Relaxed structures: InGaZnO4

Films of InGaZnO4 with (11-20) faces were cut to different thicknesses. Each has the bulk's composition, and bare surfaces. The in-plane lattice was held at the bulk's, and all atoms relaxed.

The (11-20) surface of InGaZnO4 (R3m), 5.0 Å film, relaxed in PBE:
21
Lattice="8.9164 0 0 -1.2632 5.6741 0 0 0 16.3561" pbc="T T F"
O 6.734 4.343 6.38
O 0.711 1.407 6.505
O 5.157 1.949 6.522
O 3.006 3.737 6.466
In 8.12 2.818 6.59
Ga 4.903 3.781 6.649
Zn 2.612 1.852 6.683
In 8.83 0.027 8.178
O 3.324 0.748 8.178
Ga 5.374 1.098 8.178
O 7.356 1.591 8.178
O 0.107 4.097 8.178
Zn 2.133 4.454 8.178
O 4.753 4.952 8.178
Zn 2.612 1.852 9.673
Ga 4.903 3.781 9.707
O 5.157 1.949 9.834
In 8.12 2.818 9.766
O 0.711 1.407 9.851
O 3.006 3.737 9.89
O 6.734 4.343 9.976

The (11-20) surface of InGaZnO4 (R3m), 6.7 Å film, relaxed in PBE:
28
Lattice="8.9164 0 0 -1.2632 5.6741 0 0 0 18.0342" pbc="T T F"
O 3.092 3.618 6.379
O 6.676 4.492 6.379
O 0.576 1.42 6.483
O 5.625 2.063 6.553
In 7.854 2.736 6.737
Ga 4.93 3.821 6.665
Zn 2.401 1.878 6.774
Zn 2.146 4.479 8.017
In -1.258 5.663 8.027
O 3.411 0.827 8.096
O 0.182 4.026 8.079
Ga 5.433 1.127 8.154
O 4.465 4.911 8.233
O 7.408 1.492 8.452
O 6.777 4.329 9.582
O 5.097 2.074 9.801
O 2.78 3.664 9.938
Ga 4.801 3.964 9.88
O 0.814 1.189 9.956
Zn 2.777 1.642 10.017
In -0.627 2.826 10.007
Zn 1.769 4.715 11.261
In 7.222 5.573 11.298
Ga 5.561 0.984 11.37
O 4.994 4.9 11.481
O -0.056 4.258 11.551
O 3.723 0.781 11.656
O 7.307 1.655 11.655

The (11-20) surface of InGaZnO4 (R3m), 8.4 Å film, relaxed in PBE:
35
Lattice="8.9164 0 0 -1.2632 5.6741 0 0 0 19.7122" pbc="T T F"
O 3.074 3.627 6.422
O 6.677 4.494 6.395
O 0.563 1.403 6.494
O 5.596 2.066 6.53
Zn 2.385 1.866 6.749
In 7.843 2.728 6.656
Ga 4.917 3.823 6.658
O 3.452 0.807 8.038
O 0.132 4.03 8.07
Zn 2.123 4.465 8.073
In 7.583 5.66 8.115
Ga 5.444 1.147 8.164
O 4.574 4.943 8.228
O 7.381 1.557 8.396
O 0.864 1.128 9.856
Zn 2.787 1.616 9.856
O 5.032 2.069 9.856
In -0.524 2.854 9.856
O 2.772 3.656 9.856
Ga 4.832 4.007 9.856
O 6.793 4.404 9.856
O 7.381 1.557 11.317
Ga 5.444 1.147 11.549
O 4.574 4.943 11.485
O 0.132 4.03 11.642
Zn 2.123 4.465 11.639
In 7.583 5.66 11.598
O 3.452 0.807 11.674
Zn 2.385 1.866 12.963
In 7.843 2.728 13.056
Ga 4.917 3.823 13.054
O 0.563 1.403 13.218
O 5.596 2.066 13.182
O 3.074 3.627 13.29
O 6.677 4.494 13.317
